Crystal record: Dy4Fe7P2 (Pbam)

The starting structure is that of Sc4Pt7Si2 (Pbam), with Sc replaced by Dy, Pt replaced by Fe, and Si replaced by P.

Method
VASP relaxed the atoms and the lattice in PBE, with PBE PAW potentials (P, Fe_pv, Dy_3), a 520 eV cutoff, Gaussian smearing of 0.1 eV and 4×2×7 k-points along the computed cell's own vectors. The spins are collinear and spin–orbit coupling is left out, so no moment has an orbital part. An atom's moment is the part within a sphere round it, so the atoms' moments needn't add up to the cell's. In a test, such moments on V to Ni lay typically 0.2 to 0.4 μB from measured ordered moments. In a test, a search of spin orders like the one below ended with antiparallel spins for three in four known antiferromagnets, and with parallel ones for seven in eight ferromagnets.

Computing times, on virtual CPUs of a shared server
Method | k-points | Work | Runs | Total CPU time
PBE (VASP) | 4×2×7 | 1 cell of 26 atoms, relaxed | 6 | 16 h
A total includes any relaxation, mostly from another method's geometry, and further runs for band edges, spin states, other properties or references, whose cells and meshes can differ.

The 4f electrons of Dy are frozen in the core, as in Dy³⁺, so no computed moment includes theirs. By Hund's rules the free ion has 10 μB, from spin and orbit together, and a crystal's field can lower that. The PBE formation energy is against the pure elements, each relaxed by the same method, and has no fitted corrections. In a test on known compounds, such values lay typically 0.05 eV per atom from measured enthalpies, and over 0.18 in one case of ten. It doesn't show whether the crystal is stable against other compounds.

Results
Property | Method and value
Net spin moment of the 26-atom cell, without the 4f electrons of Dy | PBE gives 29.79 μB
Formation energy | PBE gives −0.257 eV/atom
Volume | PBE gives 16.74 Å³ per atom

In PBE the state given has parallel spins, and no gap or one of under 0.1 eV. Its spins started with sizes of 3 μB on Fe. The crystal was first relaxed from a start with parallel spins, and two other patterns of signs were then tried at that geometry. The first state is the one given. The nearest other had antiparallel spins that cancel, and lay within 1 meV per atom of Fe of it, above or below. So small a difference leaves the true order open. The relaxation kept the symmetry of the atoms and their starting spins. Any distortions of under 0.02 Å were then averaged out.

Structure
The crystal is orthorhombic (Pbam). Its 26-atom cell in extended XYZ format, in Å:
26
Lattice="6.9089 0 0 0 17.3586 0 0 0 3.6296" pbc="T T T"
P 5.688 5.198 1.815
P 1.221 12.161 1.815
P 2.233 3.481 1.815
P 4.676 13.877 1.815
Fe 6.277 6.681 0
Fe 0.632 10.677 0
Fe 2.823 1.998 0
Fe 4.086 15.36 0
Fe 4.72 7.319 1.815
Fe 2.188 10.04 1.815
Fe 1.266 1.361 1.815
Fe 5.643 15.998 1.815
Fe 3.454 0 1.815
Fe 0 8.679 1.815
Fe 1.053 5.767 1.815
Fe 5.856 11.591 1.815
Fe 4.507 2.912 1.815
Fe 2.402 14.446 1.815
Dy 2.034 7.862 0
Dy 4.875 9.496 0
Dy 5.489 0.817 0
Dy 1.42 16.542 0
Dy 3.6 5.048 0
Dy 3.309 12.31 0
Dy 0.146 3.631 0
Dy 6.763 13.728 0

Spin moments in μB, without the 4f electrons of Dy, in the same order of atoms:
PBE: 0.00 0.00 0.00 0.00 2.35 2.35 2.35 2.35 2.36 2.36 2.36 2.36 2.35 2.35 2.10 2.10 2.10 2.10 −0.30 −0.30 −0.30 −0.30 −0.17 −0.17 −0.17 −0.17